Computed properties of Pb4HgSe3Te2 (R3m)

Pb4HgSe3Te2 was derived from Pb4SnSe3Te2 (R3m; itself made from Pb4SnSe5 by substitution) by replacing Sn by Hg.

How was it computed?
Structure relaxed by HSE06 in our DFT code. Also run on that structure: r2SCAN+rVV10+SOC (our DFT code). Relaxed separately: r2SCAN (our DFT code).

Computing times, on virtual CPUs of a shared AMD EPYC server
Method | k-points | One run
HSE06 (our DFT code) | 3×3×3 | 92 s on 2 CPUs
r2SCAN (our DFT code) | 7×7×7 | 4 min on 2 CPUs
r2SCAN+rVV10+SOC (our DFT code) | 7×7×7 | 6.2 min on 4 CPUs
TASK (VASP) | 7×7×7 | not given
DD-r2SCANH (our DFT code) | 4×4×4 | 2.9 min on 6 CPUs
One run is the wall time to compute the 10-atom cell from scratch, at fixed geometry with those k-points, plus any analysis of its bands, orbitals and charges, which differs between methods. One run of DD-r2SCANH (our DFT code) leaves out the run for its permittivity. Semilocal runs correct the energies, forces and stresses of HSE06 (our DFT code) for a coarse k-mesh, and a single run's time leaves them out.

A machine-learned potential finds that this structure, once disturbed, distorts and gains at least 30 meV per atom. The HSE06 k-mesh is coarse, which can put its gap about 0.1 eV off.

What does the calculation predict?
Property | HSE06 | r2SCAN | r2SCAN+rVV10+SOC
Band gap (eV) | 1.00 | 0.57 | 0.43
Formation energy (eV/atom) | −0.431 | −0.475 | n/a
Volume per atom (Å³) | 30.34 | 30.20 | n/a
Harmonic-mean electron mass (m_e) | n/a | 0.206 | n/a
Harmonic-mean hole mass (m_e) | n/a | 0.47 | n/a

In HSE06 the gap is indirect. The tight-binding model GFN1-xTB disagrees on the volume per atom, giving 26.96 Å³.

What is known of its stability?
At 0 K, HSE06 finds a vibration that is very soft or unstable, though PBEsol in our DFT code finds no imaginary vibration at the zone centre.

Where are the atoms?
The crystal is trigonal (R3m). Its primitive cell in extended XYZ format, in Å:
10
Lattice="-4.4059 0 0 2.203 -3.8156 0 2.203 1.2719 18.0471" pbc="T T T"
Se 0 0 16.343
Se 0 -2.544 12.791
Se 0 -2.544 1.308
Hg 0 0 0.097
Te 2.203 -1.272 9.055
Te 0 0 5.086
Pb -2.203 -1.272 3.262
Pb 0 -2.544 7.245
Pb 0 0 11.24
Pb 2.203 -1.272 14.785